Tetragonal MgY8S4 from first principles

The starting structure is a calculated one from the Alexandria database (agm006044967).

The geometry is from PBEsol (our DFT code, 420 eV cutoff) under symmetry constraints. Single-point runs followed with the hybrid HSE06 (our DFT code) and r2SCAN (VASP). Values from the machine-learned potential PET-OMAD-S follow a separate relaxation.

Computing times, on virtual CPUs of a shared AMD EPYC server
Method | k-points | One run
PBEsol (our DFT code) | 9×9×9 | 2.3 min on 2 CPUs
r2SCAN (VASP) | 9×9×9 | not given
HSE06 (our DFT code) | 9×9×9 | 1.7 min on 16 CPUs
PET-OMAD-S | n/a | under 1 s on 1 CPU
One run is the wall time to compute the 13-atom cell from scratch, at fixed geometry with those k-points, plus any analysis of its bands, orbitals and charges, which differs between methods.

The formation energy's elemental references include the S8 molecule. HSE06 tends to make a metal's bands too wide and its moments too large, so a GGA is often nearer to measurement. The density of states is a broadened average over interpolated bands, and can be 20% or more from the value at the Fermi level itself.

Tetragonal, I4/m (No. 87), with a = 13.020 Å, c = 3.821 Å
Mg 2a (0, 0, 0)
S 8h (0.1575, 0.3124, 0)
Y 8h (0.3402, 0.0442, 0), 8h (0.3676, 0.3318, 0)

Formation energy (eV/atom): PBEsol gives −1.299, PET-OMAD-S gives −1.283
Volume per atom (Å³): PBEsol gives 24.91, PET-OMAD-S gives 24.98
Bulk modulus (GPa): PBEsol gives 61
Density of states within 0.4 eV of E_F (states/eV per atom): PBEsol gives 0.76, HSE06 gives 0.55, r2SCAN gives 0.69
Shear modulus (GPa): PBEsol gives 34
Debye temperature from elasticity (K): PBEsol gives 314
Highest phonon at Γ (cm⁻¹): PBEsol gives 326, PET-OMAD-S gives 325

It has no band gap in PBEsol, and the states at the Fermi level are mainly Y d. It has none in HSE06 either.

At 0 K, PBEsol finds no imaginary vibration at the zone centre, though PET-OMAD-S finds it unstable, with imaginary vibration at the zone centre (down to 265i cm⁻¹).